HfWSi (F-43m)

This crystal was built from HfCoSi (F-43m; itself made from CoSi2 by substitution) by replacing Co by W.

VASP relaxed the cell in PBEsol, with PBE PAW potentials (Si, Hf_pv, W_sv), a 450 eV cutoff, Gaussian smearing of 0.1 eV. A copy was also relaxed with the machine-learned potential MACE-MPA-0 and r2SCAN (VASP).

Computing times, on virtual CPUs of a shared server
Method | k-points | One run
PBEsol (VASP) | 10×10×10 | 20 s on 1 CPU
r2SCAN (VASP) | 10×10×10 | 2.8 min on 1 CPU
HSE06 (VASP) | 6×6×6 | 4.3 min on 4 CPUs
MACE-MPA-0 | n/a | under 1 s on 1 CPU
One run is the wall time to compute the 3-atom cell from scratch, at fixed geometry with those k-points, plus any analysis of its bands, orbitals and charges, which differs between methods.

A machine-learned potential finds that this structure, once disturbed, distorts and gains at least 925 meV per atom. The density of states is a broadened average over interpolated bands, and can be 20% or more from the value at the Fermi level itself. The Fermi velocity is from interpolated bands, which at times puts it 10 to 20% too low.

data_HfWSi
_symmetry_space_group_name_H-M 'F-43m'
_symmetry_Int_Tables_number 216
_cell_length_a 6.118
_cell_length_b 6.118
_cell_length_c 6.118
_cell_angle_alpha 90
_cell_angle_beta 90
_cell_angle_gamma 90
loop_
_atom_site_label
_atom_site_fract_x
_atom_site_fract_y
_atom_site_fract_z
Si1 0.25 0.25 0.25
W1 0 0 0
Hf1 0.25 0.25 0.75

At 0 K, PBEsol finds almost no stiffness against one strain, though PBEsol in the program GPAW finds no imaginary vibration at the zone centre. In PBEsol it is unstable against its elements.

Property | Method and value
Formation energy (eV/atom) | PBEsol gives 0.550, MACE-MPA-0 gives 0.522, r2SCAN gives 0.638
Volume per atom (Å³) | PBEsol gives 19.09, MACE-MPA-0 gives 19.46, r2SCAN gives 19.41
Density of states at E_F (states/eV per atom) | PBEsol gives 0.88, r2SCAN gives 0.95
Highest phonon at Γ (cm⁻¹) | PBEsol gives 237, MACE-MPA-0 gives 238
Mean Fermi velocity (10⁵ m/s) | PBEsol gives 2.2, r2SCAN gives 2.1

It has no band gap in PBEsol, and the states at the Fermi level are mainly W d and Hf d.